Magnetic moments of PbSbVO5 (P-1)

The starting structure is that of PbBiVO5 (P-1), with Bi replaced by Sb.

VASP relaxed the atoms and the lattice in PBE+U, with PBE PAW potentials (O, V_pv, Sb, Pb_d), a 520 eV cutoff, Gaussian smearing of 0.05 eV, U = 3.25 eV on V d and 4×4×4 k-points along the computed cell's own vectors. r2SCAN was run once at that geometry, with no U, from the same starting spins. The spins are collinear and spin–orbit coupling is left out, so no moment has an orbital part. An atom's moment is the part within a sphere round it, so the atoms' moments needn't add up to the cell's.

Computing times, on virtual CPUs of a shared server
Method | k-points | Work | Runs | Total CPU time
PBE+U (VASP) | 4×4×4 | 1 cell of 16 atoms, relaxed | 6 | 1.9 h
r2SCAN (VASP) | 4×4×4 | 1 cell of 16 atoms, fixed geometry | 1 | 56 min
A total includes any relaxation, mostly from another method's geometry, and further runs for band edges, spin states, other properties or references, whose cells and meshes can differ.

The PBE+U formation energy is against the pure elements, each relaxed by the same method but with no U on V. It includes the fitted corrections of Wang et al. (2021) that the Materials Project uses: −0.687 eV for each O and −1.700 eV for each V. In a test on known compounds, such values lay typically 0.05 eV per atom from measured enthalpies, and over 0.18 in one case of ten. It doesn't show whether the crystal is stable against other compounds.

Net spin moment of the 16-atom cell: PBE+U gives 0.00 μB, r2SCAN gives 0.01 μB
Formation energy: PBE+U gives −2.043 eV/atom
Volume: PBE+U gives 17.10 Å³ per atom

In PBE+U the state given has no atom with a moment of 0.1 μB or more, and a gap at the computed k-points. Its spins started with sizes of 3 μB on V. The crystal was first relaxed from a start with parallel spins, and one other pattern of signs was then tried at that geometry. That ended with much the same moments as the first. An order that wasn't tried may lie lower. The relaxation kept the symmetry of the atoms and their starting spins. Any distortions of under 0.02 Å were then averaged out.

The crystal is triclinic (P-1). Its 16-atom cell in JSON:
{"lattice_angstrom": [[6.1368, -0.2412, 0.0309], [-1.2742, 7.1258, 0.0458], [-2.784, -2.2865, 6.2684]], "species": ["O", "O", "O", "O", "O", "O", "O", "O", "O", "O", "V", "V", "Sb", "Sb", "Pb", "Pb"], "fractional": [[0.7706, 0.9881, 0.9411], [0.1365, 0.213, 0.7148], [0.1137, 0.31, 0.3571], [0.477, 0.5976, 0.774], [0.2294, 0.0119, 0.0589], [0.523, 0.4024, 0.226], [0.4729, 0.7848, 0.3887], [0.5271, 0.2152, 0.6113], [0.8635, 0.787, 0.2852], [0.8863, 0.69, 0.6429], [0.6837, 0.6616, 0.3821], [0.3163, 0.3384, 0.6179], [0.1058, 0.2486, 0.0494], [0.8942, 0.7514, 0.9506], [0.3474, 0.8885, 0.6719], [0.6526, 0.1115, 0.3281]]}

Spin moments in μB, in the same order of atoms:
PBE+U: 0.00 0.00 0.00 0.00 0.00 0.00 0.00 0.00 0.00 0.00 0.00 0.00 0.00 0.00 0.00 0.00
r2SCAN: 0.00 0.00 0.00 0.00 0.00 0.00 0.00 0.00 0.00 0.00 0.00 0.00 0.00 0.00 0.00 0.00